HfZr3SeTe7 (Pm)

The starting structure is that of ZrTe2 (P-3m1), with 1/8 of the Te replaced by Se and 1/4 of the Zr replaced by Hf in one ordered arrangement.

Method
Our DFT code relaxed the cell in r2SCAN+D3(BJ), with our DFT code's soft PAW datasets, plane waves to 500 eV, Gaussian smearing of 0.1 eV. A copy was also relaxed with the hybrid HSE06+D3(BJ) (our DFT code) and rVV10 (our DFT code).

Computing times, on virtual CPUs of a shared AMD EPYC server
Method | k-points | One run
r2SCAN+D3(BJ) (our DFT code) | 5×8×3 | 2.1 min on 2 CPUs
rVV10 (our DFT code) | 5×8×3 | 2.4 min on 1 CPU
r2SCAN (VASP) | 5×8×3 | not given
HSE06+D3(BJ) (our DFT code) | 5×8×3 | 2.1 min on 8 CPUs
One run is the wall time to compute the 12-atom cell from scratch, at fixed geometry with those k-points, plus any analysis of its bands, orbitals and charges, which differs between methods.

HSE06+D3(BJ) (our DFT code): In tests on layered crystals, this functional made a layer's own lattice about 1% too small, and put the layers about 3% too close. HSE06+D3(BJ) tends to make a metal's bands too wide and its moments too large, so a GGA is often nearer to measurement. The density of states is a broadened average over interpolated bands, and can be 20% or more from the value at the Fermi level itself.

Structure
Monoclinic, Pm (No. 6), with a = 6.841 Å, b = 3.959 Å, c = 13.408 Å, β = 90.1°
Se 1a (0.671, 0, 0.1150)
Zr 1a (0.999, 0, 0.4983), 1b (0.506, 1/2, 0.0068), 1b (0.499, 1/2, 0.4997)
Te 1b (0.165, 1/2, 0.6315), 1a (0.331, 0, 0.8737), 1b (0.166, 1/2, 0.1349), 1a (0.333, 0, 0.3664), 1a (0.667, 0, 0.6324), 1b (0.837, 1/2, 0.8712), 1b (0.830, 1/2, 0.3652)
Hf 1a (0.994, 0, 0.0049)

Properties
Property | Method and value
Formation energy (eV/atom) | r2SCAN+D3(BJ) gives −1.105, HSE06+D3(BJ) gives −1.096, rVV10 gives −0.878
Volume per atom (Å³) | r2SCAN+D3(BJ) gives 30.26, HSE06+D3(BJ) gives 27.44, rVV10 gives 30.77
Bulk modulus (GPa) | rVV10 gives 29
Density of states within 0.4 eV of E_F (states/eV per atom) | r2SCAN+D3(BJ) gives 0.22, HSE06+D3(BJ) gives 0.18, rVV10 gives 0.30

It has no band gap in r2SCAN+D3(BJ), and the states at the Fermi level are mainly Zr d and Te p. It has none in HSE06+D3(BJ) either.

Stability
At 0 K, r2SCAN+D3(BJ) finds no imaginary vibration at the zone centre.